Relaxed structures from a DFT study of As on S's site in CdS (F-43m)

They can include metastable forms and reference structures, such as a clean host or a free molecule. Learned potentials proposed many of the starting structures, and made any amorphous part.

A periodic cell (AsCd27S26, charge -1), relaxed in r2SCAN:
54
Lattice="-8.8163 0 8.8163 0 8.8163 8.8163 -8.8163 8.8163 0" pbc="T T T"
Cd -5.878 2.944 2.936
Cd -8.822 5.897 2.944
Cd -11.738 8.818 2.941
S -4.406 4.407 4.407
S -7.344 7.328 4.427
S -10.303 10.282 4.429
Cd -8.82 2.945 5.898
Cd -2.934 2.947 5.875
Cd -11.753 5.882 5.878
Cd -5.88 5.885 5.875
Cd -14.689 8.815 5.887
Cd -8.817 8.817 5.866
S -7.34 4.426 7.329
S -4.404 7.345 7.344
S -13.195 10.283 7.319
S -7.344 10.283 7.344
S -10.281 13.224 7.347
S -10.279 7.341 7.35
Cd -11.733 2.946 8.814
Cd -5.877 2.937 8.815
Cd -14.686 5.899 8.808
Cd -8.815 5.867 8.816
Cd -2.936 5.884 8.816
Cd -17.613 8.837 8.833
Cd -11.764 8.817 8.813
Cd -5.875 8.821 8.812
Cd -8.814 11.759 8.815
S -10.297 4.423 10.291
S -13.2 7.325 10.288
S -7.345 7.344 10.284
As -16.16 10.305 10.287
S -10.285 10.284 10.286
S -4.402 10.281 10.287
S -13.202 13.244 10.281
S -7.346 13.227 10.284
S -10.301 16.144 10.283
Cd -14.707 8.828 11.739
Cd -11.749 5.883 11.751
Cd -8.816 8.821 11.754
Cd -17.622 11.753 11.751
Cd -11.777 11.761 11.756
Cd -14.694 14.683 11.754
S -10.284 7.347 13.227
S -13.21 10.275 13.237
S -7.346 10.283 13.227
S -16.161 13.242 13.245
S -10.285 13.215 13.225
S -13.223 16.156 13.219
Cd -8.81 5.883 14.691
Cd -11.754 8.83 14.692
Cd -14.688 11.761 14.674
S -16.163 16.144 16.144
S -10.294 10.274 16.15
S -13.221 13.216 16.163

A periodic cell (AsCd27S26, charge +1), relaxed in r2SCAN:
54
Lattice="-8.8163 0 8.8163 0 8.8163 8.8163 -8.8163 8.8163 0" pbc="T T T"
Cd -2.76 2.742 0.033
Cd -5.925 5.918 0.028
Cd -11.731 8.757 2.985
Cd -6.31 9.257 2.962
Cd -3.455 6.405 3.123
Cd -8.536 11.483 3.618
S -4.382 4.429 4.295
S -7.432 7.453 4.383
S -10.321 10.119 4.622
Cd -5.865 5.985 5.723
Cd -2.95 2.999 5.854
Cd -0.046 5.895 5.862
Cd -11.716 5.849 5.988
Cd -8.853 8.663 6.14
Cd -5.722 11.792 6.143
S -7.283 4.456 7.105
S -4.426 7.354 7.296
S -13.205 10.294 7.294
S -10.293 13.23 7.329
S -7.33 10.261 7.424
S -10.292 7.186 7.63
Cd -5.796 3.086 8.649
Cd -0.164 8.711 8.651
Cd -2.964 5.895 8.77
Cd -11.794 8.871 8.843
Cd -8.837 11.772 8.821
Cd -8.609 5.699 8.851
Cd -5.846 8.789 8.871
As -16.587 10.682 9.875
S -9.419 3.539 10.152
S -7.31 7.278 10.333
S -13.574 7.691 10.285
S -4.34 10.245 10.328
S -10.309 10.305 10.3
S -13.211 13.244 10.257
S -7.375 13.242 10.291
S -10.322 16.131 10.263
Cd -8.81 8.827 11.69
Cd -5.886 11.753 11.677
Cd -11.782 11.79 11.761
Cd -14.622 14.678 11.8
Cd -8.849 14.715 11.762
S -10.308 7.32 13.13
S -7.307 10.249 13.153
S -13.334 10.361 13.207
S -10.312 13.242 13.228
S -13.169 16.109 13.309
S -15.991 13.26 13.443
Cd -11.86 8.811 14.559
Cd -8.793 11.737 14.581
Cd -5.87 8.82 14.666
S -10.327 10.219 15.929
S -16.168 16.149 16.115
S -13.067 13.23 16.442

A periodic cell (AsCd27S26, charge +1, atomic moments summing to 1.2 μB), relaxed in r2SCAN:
54
Lattice="-8.8163 0 8.8163 0 8.8163 8.8163 -8.8163 8.8163 0" pbc="T T T"
Cd -5.884 5.881 0.015
Cd -8.8 5.881 2.929
Cd -2.946 5.879 2.942
Cd -0.109 3.049 3.044
S -4.402 4.389 4.407
S -7.334 7.338 4.41
S -10.285 10.249 4.417
Cd -2.934 2.95 5.877
Cd -11.752 5.877 5.877
Cd -5.861 5.878 5.867
Cd -8.791 8.803 5.898
Cd -2.933 8.762 5.878
Cd -5.857 11.753 5.909
Cd -8.82 14.691 5.883
S -7.374 4.415 7.327
S -10.291 7.346 7.342
S -13.213 10.252 7.341
S -7.341 10.281 7.35
S -4.411 7.322 7.36
S -10.281 13.207 7.35
Cd -5.785 3.047 8.692
Cd -8.814 5.913 8.812
Cd -11.737 8.805 8.838
Cd -5.876 8.824 8.816
Cd -8.808 11.748 8.823
Cd -2.965 11.758 8.806
Cd -11.744 14.693 8.811
S -10.29 4.408 10.26
S -13.227 7.346 10.3
S -7.344 7.347 10.286
As -16.153 10.244 10.292
S -10.284 10.281 10.288
S -4.406 10.28 10.283
S -13.221 13.214 10.304
S -7.344 13.215 10.286
S -10.271 16.167 10.276
Cd -2.954 8.809 11.736
Cd -5.882 11.751 11.747
Cd -5.876 5.91 11.753
Cd -8.816 8.825 11.752
Cd -11.731 11.752 11.765
Cd -14.601 8.831 11.861
S -10.27 7.319 13.215
S -7.346 10.28 13.221
S -16.132 13.217 13.233
S -10.281 13.244 13.211
S -13.215 16.159 13.227
S -13.161 10.303 13.286
Cd -5.89 8.809 14.67
Cd -8.828 11.76 14.657
S -10.341 10.314 16.103
S -13.227 13.245 16.173
S -16.165 16.162 16.167
Cd -8.916 8.834 17.517

A periodic cell (AsCd27S26, charge +3), relaxed in r2SCAN:
54
Lattice="-8.8163 0 8.8163 0 8.8163 8.8163 -8.8163 8.8163 0" pbc="T T T"
Cd -2.919 0.023 2.942
Cd -3.226 5.969 3.196
Cd -5.737 8.46 3.233
Cd -8.959 12.006 3.559
S -4.428 4.214 4.47
S -10.275 10.204 4.54
S -7.403 7.185 4.554
Cd -3.135 8.687 5.693
Cd -5.902 0.049 5.891
Cd -5.795 5.771 5.901
Cd -8.793 8.771 6.031
Cd -11.725 11.677 6.036
Cd -5.846 11.73 5.996
Cd -8.792 14.755 6.005
S -7.503 3.998 7.439
S -10.315 7.274 7.41
S -4.443 7.26 7.365
S -7.325 10.259 7.412
S -10.269 13.227 7.389
S -13.256 10.249 7.478
Cd -3.01 11.609 8.69
Cd -8.746 5.924 8.768
Cd -8.825 11.732 8.849
Cd -5.967 14.642 8.802
Cd -11.54 14.891 8.83
Cd -11.722 8.782 8.882
Cd -5.856 8.8 8.86
Cd -14.115 12.041 8.935
As -7.922 2.606 9.279
S -9.738 3.788 10.032
S -13.264 7.268 10.281
S -7.334 7.287 10.285
S -10.296 10.258 10.317
S -4.387 10.272 10.302
S -7.374 13.206 10.305
S -10.109 16.397 10.27
S -12.968 13.511 10.446
Cd -8.838 8.752 11.717
Cd -5.946 11.691 11.701
Cd -8.848 14.718 11.678
Cd -5.834 6.003 11.836
Cd -11.709 11.747 11.776
S -13.361 10.319 13.113
S -10.285 7.223 13.189
S -7.369 10.208 13.173
S -10.32 13.313 13.181
S -13.183 16.259 13.291
S -16.029 13.337 13.381
Cd -8.986 11.643 14.439
Cd -11.796 14.701 14.696
S -10.543 10.231 15.841
S -13.206 13.25 16.216
S -16.148 16.244 16.226
Cd -8.946 8.998 17.337

A periodic cell (AsCd27S26, atomic moments summing to 0.6 μB), relaxed in r2SCAN:
54
Lattice="-8.8163 0 8.8163 0 8.8163 8.8163 -8.8163 8.8163 0" pbc="T T T"
Cd -8.818 5.881 2.936
Cd -2.938 5.879 2.942
Cd -5.876 8.794 2.945
S -4.396 4.383 4.41
S -7.348 7.315 4.426
S -10.255 10.289 4.378
Cd -11.75 5.877 5.876
Cd -5.858 5.882 5.865
Cd -0.014 5.871 5.873
Cd -8.803 8.817 5.871
Cd -11.75 11.735 5.872
S -7.371 4.438 7.312
S -4.407 7.339 7.343
S -10.293 7.365 7.337
S -7.34 10.28 7.344
S -10.287 13.195 7.341
S -13.248 10.292 7.369
Cd -5.891 3.051 8.806
Cd -14.69 5.88 8.81
Cd -8.822 5.905 8.804
Cd -2.938 5.873 8.797
Cd -11.761 8.818 8.826
Cd -5.875 8.819 8.814
Cd -0.016 8.783 8.777
Cd -8.807 11.75 8.819
S -10.301 4.428 10.26
S -13.206 7.319 10.283
S -7.343 7.344 10.285
As -16.174 10.243 10.267
S -10.284 10.281 10.285
S -4.403 10.281 10.281
S -13.203 13.241 10.301
S -7.345 13.219 10.283
S -10.304 16.128 10.275
Cd -2.926 8.815 11.735
Cd -5.881 11.755 11.747
Cd -8.801 3.05 11.752
Cd -5.863 5.903 11.761
Cd -8.815 8.82 11.752
Cd -11.758 11.743 11.763
S -10.283 7.335 13.219
S -13.214 10.267 13.23
S -7.346 10.28 13.223
S -16.131 13.246 13.248
S -10.289 13.219 13.219
S -13.207 16.179 13.232
Cd -11.759 8.818 14.68
Cd -5.886 8.815 14.698
Cd -14.673 11.744 14.692
Cd -8.831 11.747 14.689
S -10.301 10.268 16.135
S -16.16 16.122 16.133
S -13.217 13.219 16.159
Cd -11.747 11.744 17.615

A periodic cell (AsCd27S26, charge +2, atomic moments summing to 0.6 μB), relaxed in r2SCAN:
54
Lattice="-8.8163 0 8.8163 0 8.8163 8.8163 -8.8163 8.8163 0" pbc="T T T"
Cd -5.932 5.909 0.037
Cd -11.734 8.778 2.981
Cd -6.236 9.22 2.993
Cd -3.472 6.387 3.14
Cd -8.559 11.538 3.675
S -4.404 4.418 4.318
S -7.434 7.456 4.385
S -10.322 10.127 4.625
Cd -5.891 5.961 5.74
Cd -3.069 8.785 5.734
Cd -2.954 3.001 5.863
Cd -0.077 5.885 5.861
Cd -11.718 5.854 5.975
Cd -8.845 8.681 6.141
Cd -5.73 11.794 6.16
S -7.323 4.413 7.137
S -4.447 7.341 7.304
S -13.211 10.255 7.294
S -10.312 13.232 7.35
S -7.331 10.266 7.43
S -10.296 7.197 7.608
Cd -0.203 8.675 8.495
Cd -5.693 3.143 8.557
Cd -8.609 5.766 8.829
Cd -2.964 5.917 8.783
Cd -2.805 11.567 8.814
Cd -8.838 11.772 8.824
Cd -5.849 8.799 8.875
Cd -11.78 8.857 8.866
As -16.654 10.679 9.884
S -9.401 3.507 10.153
S -10.285 16.192 10.243
S -7.312 7.282 10.339
S -13.568 7.677 10.284
S -10.308 10.306 10.3
S -4.336 10.257 10.324
S -13.234 13.232 10.271
S -7.378 13.24 10.29
Cd -8.823 8.825 11.694
Cd -5.889 11.755 11.673
Cd -8.837 14.728 11.739
Cd -11.76 11.787 11.763
Cd -14.634 14.697 11.814
S -10.32 7.315 13.129
S -7.309 10.246 13.142
S -13.325 10.387 13.218
S -10.306 13.27 13.207
S -13.154 16.116 13.291
S -15.982 13.28 13.462
Cd -8.809 11.728 14.525
Cd -5.877 8.806 14.633
S -10.361 10.246 15.896
S -16.152 16.128 16.088
S -13.071 13.253 16.428

A periodic cell (AsCd27S26, charge +5), relaxed in r2SCAN:
54
Lattice="-8.8163 0 8.8163 0 8.8163 8.8163 -8.8163 8.8163 0" pbc="T T T"
Cd -5.891 5.832 0.075
Cd -8.77 5.833 2.942
Cd -3.104 6.063 3.221
Cd -5.59 8.554 3.277
Cd -0.277 3.221 3.462
S -10.292 10.184 4.433
S -4.357 4.305 4.481
S -7.364 7.298 4.488
Cd -5.642 6.032 5.758
Cd -3.045 8.593 5.792
Cd -8.789 8.845 5.965
Cd -11.667 11.66 5.97
Cd -5.89 11.711 5.981
Cd -8.706 14.598 5.983
S -10.349 7.373 7.309
S -13.203 10.176 7.336
S -7.335 10.259 7.407
S -10.257 13.187 7.391
S -4.346 7.284 7.486
S -7.564 4.147 7.566
Cd -5.347 3.22 8.527
Cd -0.293 8.293 8.524
Cd -8.822 6.201 8.79
Cd -3.283 11.769 8.82
Cd -11.7 8.838 8.87
Cd -5.896 8.823 8.859
Cd -8.789 11.74 8.869
Cd -11.666 14.6 8.94
As -8.603 2.705 8.997
S -10.026 4.13 10.051
S -13.188 7.317 10.305
S -7.312 7.329 10.33
S -4.424 10.24 10.336
S -10.256 10.258 10.315
S -7.328 13.197 10.327
S -13.204 13.202 10.4
S -10.285 16.145 10.393
Cd -8.801 8.813 11.737
Cd -2.993 8.8 11.781
Cd -11.687 11.702 11.762
Cd -5.879 11.749 11.754
Cd -14.677 14.73 11.78
S -7.3 10.225 13.194
S -10.338 13.277 13.198
S -13.221 16.143 13.228
S -10.162 7.289 13.309
S -13.147 10.3 13.33
S -16.052 13.209 13.264
Cd -8.807 11.766 14.325
Cd -5.858 8.794 14.636
Cd -11.779 14.715 14.684
S -13.26 13.286 16.137
S -16.055 16.14 16.17
S -10.053 10.506 16.384

A periodic cell (AsCd27S26, charge +4, atomic moments summing to 0.5 μB), relaxed in r2SCAN:
54
Lattice="-8.8163 0 8.8163 0 8.8163 8.8163 -8.8163 8.8163 0" pbc="T T T"
Cd -5.887 5.834 0.075
Cd -8.755 5.832 2.95
Cd -5.87 2.93 2.955
Cd -2.974 5.913 3.109
Cd -5.524 8.482 3.314
Cd -0.257 3.193 3.383
S -10.277 10.189 4.441
S -4.356 4.319 4.47
S -7.337 7.276 4.492
Cd -11.767 5.894 5.874
Cd -5.737 5.896 5.871
Cd -2.961 8.66 5.869
Cd -8.767 8.821 5.947
Cd -11.689 11.674 5.95
Cd -5.883 11.7 5.957
Cd -8.732 14.621 5.961
S -10.332 7.369 7.319
S -7.428 4.314 7.423
S -13.201 10.189 7.36
S -7.329 10.254 7.401
S -10.262 13.189 7.383
S -4.35 7.287 7.45
Cd -5.437 3.199 8.561
Cd -0.255 8.389 8.573
Cd -8.811 6.166 8.807
Cd -5.878 8.803 8.842
Cd -3.262 11.766 8.831
As -8.741 2.866 8.908
Cd -11.708 8.821 8.881
Cd -8.796 11.736 8.853
Cd -11.684 14.625 8.912
S -10.197 4.287 10.183
S -13.159 7.277 10.312
S -7.306 7.338 10.341
S -4.426 10.229 10.34
S -10.254 10.256 10.316
S -7.326 13.182 10.321
S -13.198 13.203 10.39
S -10.273 16.135 10.387
Cd -8.809 8.807 11.761
Cd -11.694 11.701 11.766
Cd -14.669 14.725 11.789
Cd -11.789 17.614 11.784
S -7.306 10.23 13.212
S -10.326 13.264 13.204
S -13.216 16.15 13.242
S -10.191 7.287 13.293
S -13.136 10.282 13.328
S -16.068 13.203 13.261
Cd -8.795 11.776 14.393
Cd -14.676 17.616 14.664
S -13.262 13.273 16.134
S -16.073 16.138 16.183
S -10.169 10.421 16.293

A periodic cell (AsCd27S26, charge +4, atomic moments summing to 0.5 μB), relaxed in r2SCAN:
54
Lattice="-8.8163 0 8.8163 0 8.8163 8.8163 -8.8163 8.8163 0" pbc="T T T"
Cd -0.35 3.211 3.185
Cd -2.849 5.726 3.156
Cd -5.596 8.657 3.508
S -4.585 4.451 4.41
S -7.457 7.397 4.405
S -10.399 10.28 4.453
Cd -2.882 3.187 5.72
Cd -0.103 5.8 5.771
Cd -5.979 6.015 5.917
Cd -8.853 8.888 5.934
Cd -5.917 11.796 5.937
Cd -2.928 8.894 5.973
S -7.474 4.488 7.305
S -10.326 7.344 7.306
S -4.413 7.371 7.348
S -7.367 10.308 7.352
S -10.361 13.239 7.388
S -13.582 10.162 7.579
Cd -0.239 8.557 8.472
Cd -5.6 3.648 8.566
Cd -6.045 14.51 8.673
Cd -8.857 5.985 8.841
Cd -5.911 8.834 8.802
Cd -11.555 8.873 8.776
Cd -3.018 11.746 8.812
Cd -8.836 11.759 8.803
Cd -2.905 6.026 8.867
As -14.9 9.436 9.266
S -13.668 7.717 10.011
S -10.383 4.468 10.24
S -7.366 7.37 10.282
S -10.297 10.316 10.3
S -4.447 10.292 10.257
S -7.395 13.214 10.288
S -10.224 16.266 10.326
S -13.128 13.349 10.387
Cd -8.832 8.824 11.726
Cd -3.014 8.858 11.702
Cd -5.931 11.718 11.686
Cd -8.83 14.694 11.719
Cd -5.921 5.964 11.763
Cd -11.671 11.815 11.768
S -10.365 7.409 13.216
S -7.407 10.318 13.183
S -16.16 13.186 13.17
S -10.276 13.296 13.226
S -13.209 16.182 13.199
S -13.13 10.43 13.312
Cd -6.017 8.736 14.469
Cd -8.849 11.787 14.614
Cd -11.792 14.711 14.659
S -16.208 16.053 15.999
S -13.207 13.244 16.149
S -10.25 10.385 16.19

A periodic cell (AsCd27S26, charge +4, atomic moments summing to 0.5 μB), relaxed in r2SCAN:
54
Lattice="-8.8163 0 8.8163 0 8.8163 8.8163 -8.8163 8.8163 0" pbc="T T T"
Cd -3.185 6.037 3.217
Cd -5.679 8.519 3.26
Cd -8.994 11.985 3.518
S -4.401 4.262 4.46
S -7.392 7.243 4.521
S -10.282 10.18 4.477
Cd -5.692 5.934 5.807
Cd -3.021 8.734 5.796
Cd -8.791 8.801 6.005
Cd -11.692 11.672 5.969
Cd -5.853 11.732 6.002
Cd -8.774 14.677 5.975
S -10.346 7.332 7.365
S -4.394 7.298 7.415
S -13.222 10.191 7.366
S -7.339 10.271 7.404
S -10.293 13.217 7.382
S -7.468 4.157 7.488
Cd -0.306 8.55 8.463
Cd -14.06 12.065 8.642
Cd -3.074 11.634 8.706
Cd -8.778 6.116 8.791
Cd -8.834 11.739 8.839
Cd -11.729 8.808 8.89
Cd -5.865 8.838 8.851
Cd -5.925 14.628 8.852
Cd -11.636 14.756 8.895
As -8.161 2.747 9.124
S -9.819 3.952 10.026
S -13.25 7.298 10.295
S -7.322 7.356 10.318
S -10.298 10.275 10.312
S -4.394 10.285 10.312
S -7.374 13.196 10.301
S -13.117 13.354 10.427
S -10.207 16.249 10.359
Cd -8.842 8.812 11.739
Cd -5.924 11.732 11.711
Cd -8.805 14.66 11.738
Cd -5.875 5.974 11.811
Cd -2.98 8.826 11.764
Cd -11.71 11.736 11.788
S -10.239 7.265 13.235
S -7.343 10.245 13.186
S -13.271 10.312 13.219
S -10.324 13.284 13.215
S -16.04 13.274 13.331
S -13.206 16.194 13.258
Cd -8.926 11.672 14.44
Cd -5.907 8.823 14.647
Cd -11.796 14.703 14.696
S -10.381 10.266 16.004
S -13.21 13.255 16.203
S -16.096 16.172 16.191

A periodic cell (AsCd27S26, charge +2, atomic moments summing to 0.6 μB), relaxed in r2SCAN:
54
Lattice="-8.8163 0 8.8163 0 8.8163 8.8163 -8.8163 8.8163 0" pbc="T T T"
Cd -3.176 6.067 3.168
Cd -5.748 8.643 3.175
Cd -8.694 11.774 3.667
S -4.386 4.299 4.373
S -7.441 7.335 4.386
S -10.322 10.184 4.562
Cd -5.885 5.842 5.771
Cd -5.893 0.028 5.897
Cd -11.746 5.893 5.895
Cd -8.821 8.736 6.036
Cd -11.788 11.727 5.984
Cd -8.838 14.779 6.022
Cd -5.794 11.779 6.054
S -7.351 4.371 7.185
S -4.448 7.314 7.252
S -13.277 10.273 7.447
S -7.328 10.262 7.382
S -10.294 13.212 7.368
S -10.293 7.253 7.478
Cd -5.773 3.17 8.749
Cd -0.189 8.854 8.692
Cd -2.9 11.615 8.727
Cd -8.665 5.835 8.774
Cd -2.954 5.93 8.764
Cd -11.723 8.842 8.847
Cd -5.846 8.779 8.817
Cd -8.818 11.746 8.824
Cd -5.933 14.672 8.819
As -8.024 2.141 9.962
S -9.657 3.724 10.072
S -7.321 7.305 10.293
S -13.268 7.361 10.278
S -10.281 10.283 10.306
S -4.371 10.257 10.264
S -7.359 13.209 10.287
S -13.194 13.307 10.31
S -10.319 16.183 10.25
Cd -8.788 8.816 11.711
Cd -5.895 11.706 11.678
Cd -11.742 11.791 11.712
Cd -8.876 14.684 11.672
Cd -2.941 8.812 11.754
Cd -14.633 14.769 11.8
S -10.241 7.299 13.184
S -7.318 10.248 13.181
S -13.298 10.376 13.174
S -10.324 13.266 13.187
S -13.192 16.209 13.29
S -16.006 13.387 13.463
Cd -8.853 11.733 14.534
Cd -11.848 8.774 14.551
S -10.381 10.247 15.906
S -16.16 16.24 16.249
S -13.134 13.262 16.282

A periodic cell (AsCd27S26, charge +3), relaxed in r2SCAN:
54
Lattice="-8.8163 0 8.8163 0 8.8163 8.8163 -8.8163 8.8163 0" pbc="T T T"
Cd -2.94 5.73 3.099
Cd -0.399 3.178 3.151
Cd -5.562 8.728 3.502
S -4.625 4.426 4.4
S -7.431 7.429 4.408
S -10.431 10.262 4.455
Cd -2.975 3.117 5.741
Cd -0.148 5.726 5.694
Cd -5.997 5.999 5.927
Cd -8.87 8.876 5.942
Cd -5.916 11.796 5.919
Cd -2.836 8.851 6.035
S -10.378 7.379 7.336
S -4.417 7.363 7.348
S -7.376 10.312 7.347
S -10.401 13.197 7.345
S -7.453 4.475 7.36
S -13.727 10.162 7.609
Cd -17.374 8.747 8.631
Cd -6.057 14.554 8.624
Cd -5.568 3.654 8.664
Cd -8.883 5.996 8.831
Cd -2.801 6.096 8.83
Cd -5.912 8.837 8.801
Cd -11.727 8.876 8.784
Cd -2.985 11.689 8.755
Cd -8.872 11.753 8.798
As -14.97 9.635 9.516
S -13.79 7.705 10.009
S -10.42 4.465 10.22
S -10.107 16.342 10.242
S -7.379 7.37 10.281
S -10.354 10.297 10.271
S -4.437 10.289 10.254
S -7.412 13.218 10.251
S -13.035 13.448 10.398
Cd -2.968 8.808 11.642
Cd -8.87 8.831 11.712
Cd -5.976 11.704 11.656
Cd -8.826 14.733 11.698
Cd -5.917 5.971 11.769
Cd -11.671 11.824 11.781
S -16.162 13.119 13.091
S -10.403 7.368 13.164
S -7.422 10.296 13.175
S -10.232 13.301 13.235
S -13.192 16.197 13.188
S -13.045 10.42 13.392
Cd -6.026 8.714 14.511
Cd -8.843 11.763 14.658
Cd -11.787 14.704 14.651
S -16.246 15.938 15.867
S -13.198 13.224 16.144
S -10.147 10.3 16.253

A periodic cell (AsCd27S26, charge +2, atomic moments summing to 0.5 μB), relaxed in r2SCAN:
54
Lattice="-8.8163 0 8.8163 0 8.8163 8.8163 -8.8163 8.8163 0" pbc="T T T"
Cd -2.947 5.765 2.926
Cd -8.802 5.95 2.889
Cd -0.223 3.205 3.109
S -7.36 7.499 4.294
S -4.524 4.376 4.41
S -10.315 10.295 4.389
Cd -2.786 3.197 5.67
Cd -5.918 6.05 5.764
Cd -2.929 8.747 5.831
Cd -8.847 14.577 5.846
Cd -8.801 8.861 5.879
Cd -5.846 11.709 5.88
S -7.481 4.599 7.196
S -4.425 7.347 7.333
S -10.382 7.472 7.303
S -7.354 10.299 7.34
S -10.338 13.186 7.415
S -13.883 10.075 7.965
Cd -5.814 3.733 8.725
Cd -2.992 11.714 8.738
Cd -8.911 6.034 8.773
Cd -2.863 6.043 8.823
Cd -5.904 8.823 8.799
Cd -8.827 11.705 8.843
Cd -5.905 14.582 8.794
Cd -11.805 8.757 8.946
As -15.494 9.992 9.574
S -10.283 4.37 10.165
S -4.446 10.303 10.249
S -13.226 7.162 10.293
S -7.376 7.359 10.278
S -10.328 10.267 10.298
S -7.402 13.198 10.293
S -10.212 16.314 10.265
S -13.105 13.414 10.398
Cd -14.492 8.829 11.747
Cd -2.994 8.859 11.692
Cd -5.953 11.708 11.716
Cd -5.879 6.034 11.816
Cd -8.87 8.793 11.767
Cd -11.701 11.786 11.786
S -10.299 7.229 13.199
S -13.148 10.3 13.235
S -7.399 10.27 13.225
S -16.092 13.18 13.176
S -10.276 13.328 13.19
S -13.222 16.289 13.284
Cd -8.873 11.785 14.614
Cd -6.053 8.761 14.7
Cd -11.776 14.731 14.673
S -10.337 10.305 16.05
S -13.216 13.218 16.107
S -16.217 15.985 16.122
Cd -8.862 8.825 17.39

A periodic cell (AsCd64S63, charge -1), relaxed in r2SCAN:
128
Lattice="-11.755 0 11.755 0 11.755 11.755 -11.755 11.755 0" pbc="T T T"
Cd -5.869 2.938 2.937
Cd -8.819 5.888 2.936
Cd -2.949 5.89 2.942
Cd -11.756 8.842 2.939
Cd -5.867 8.808 2.941
Cd -14.667 11.757 2.938
S -4.414 4.412 4.413
S -7.343 7.341 4.412
S -10.277 10.253 4.439
S -13.256 13.231 4.442
Cd -8.819 2.938 5.886
Cd -2.949 2.945 5.888
Cd -11.761 5.879 5.88
Cd -5.877 5.881 5.877
Cd -0.003 5.891 5.889
Cd -14.693 8.817 5.877
Cd -8.814 8.808 5.887
Cd -2.939 8.819 5.878
Cd -17.63 11.75 5.879
Cd -11.754 11.757 5.853
Cd -5.868 11.756 5.887
S -7.341 4.412 7.34
S -10.291 7.346 7.346
S -4.407 7.346 7.347
S -13.223 10.284 7.347
S -16.162 13.216 7.347
S -10.286 13.222 7.341
S -7.342 10.28 7.351
S -13.228 16.167 7.354
Cd -11.753 2.938 8.844
Cd -5.865 2.946 8.803
Cd -14.691 5.876 8.818
Cd -8.812 5.891 8.804
Cd -2.938 5.881 8.816
Cd -17.633 8.817 8.817
Cd -11.76 8.814 8.816
Cd -5.877 8.819 8.815
Cd -0.002 8.809 8.807
Cd -14.695 11.75 8.815
Cd -20.571 11.757 8.841
Cd -8.818 11.759 8.807
Cd -2.948 11.756 8.807
Cd -11.752 14.693 8.808
S -10.274 4.439 10.254
S -13.221 7.342 10.289
S -7.341 7.352 10.28
S -16.163 10.284 10.287
S -10.283 10.283 10.285
S -4.412 10.28 10.281
S -19.066 13.232 10.25
S -13.226 13.225 10.285
S -7.345 13.22 10.285
S -16.156 16.167 10.281
S -10.287 16.163 10.285
S -13.227 19.096 10.282
Cd -17.629 5.879 11.75
Cd -14.694 8.814 11.75
Cd -14.666 2.938 11.758
Cd -11.752 5.851 11.758
Cd -5.865 5.892 11.75
Cd -20.571 8.843 11.755
Cd -8.818 8.809 11.757
Cd -2.948 8.809 11.752
Cd -23.497 11.765 11.767
Cd -17.658 11.757 11.755
Cd -11.758 11.754 11.753
Cd -5.868 11.759 11.758
Cd -20.575 14.687 11.76
Cd -14.703 14.693 11.758
Cd -8.813 14.697 11.753
Cd -11.752 17.643 11.758
S -13.255 4.438 13.236
S -16.163 7.345 13.219
S -10.285 7.34 13.225
S -19.069 10.252 13.232
S -13.226 10.283 13.227
S -7.345 10.283 13.223
As -22.038 13.23 13.224
S -16.17 13.223 13.224
S -10.285 13.223 13.225
S -4.401 13.222 13.226
S -19.068 16.196 13.213
S -13.225 16.163 13.222
S -7.345 16.163 13.227
S -16.161 19.101 13.231
S -10.285 19.108 13.225
S -13.254 22.008 13.217
Cd -11.753 8.809 14.691
Cd -20.581 11.763 14.682
Cd -14.704 11.76 14.691
Cd -8.813 11.754 14.696
Cd -23.501 14.686 14.687
Cd -17.662 14.693 14.691
Cd -11.758 14.697 14.696
Cd -20.573 17.606 14.691
Cd -14.697 17.634 14.7
Cd -17.631 20.57 14.699
S -13.229 7.352 16.169
S -16.158 10.28 16.168
S -10.287 10.283 16.165
S -19.073 13.212 16.193
S -13.226 13.221 16.165
S -7.345 13.225 16.165
S -22.05 16.194 16.196
S -16.165 16.158 16.161
S -10.283 16.163 16.165
S -19.103 19.098 16.161
S -13.223 19.099 16.163
S -16.162 22.039 16.162
Cd -11.752 11.76 17.642
Cd -20.573 14.693 17.606
Cd -14.696 14.7 17.635
Cd -17.634 17.631 17.631
Cd -20.565 20.57 17.633
S -13.228 10.281 19.098
S -16.163 13.228 19.103
S -10.284 13.223 19.109
S -19.103 16.158 19.101
S -13.222 16.158 19.104
S -22.033 19.101 19.104
S -16.162 19.097 19.103
S -19.102 22.039 19.103
Cd -17.63 14.7 20.57
Cd -20.565 17.634 20.569
S -13.252 13.212 22.013
S -16.16 16.158 22.044
S -19.102 19.099 22.042
S -22.047 22.008 22.01
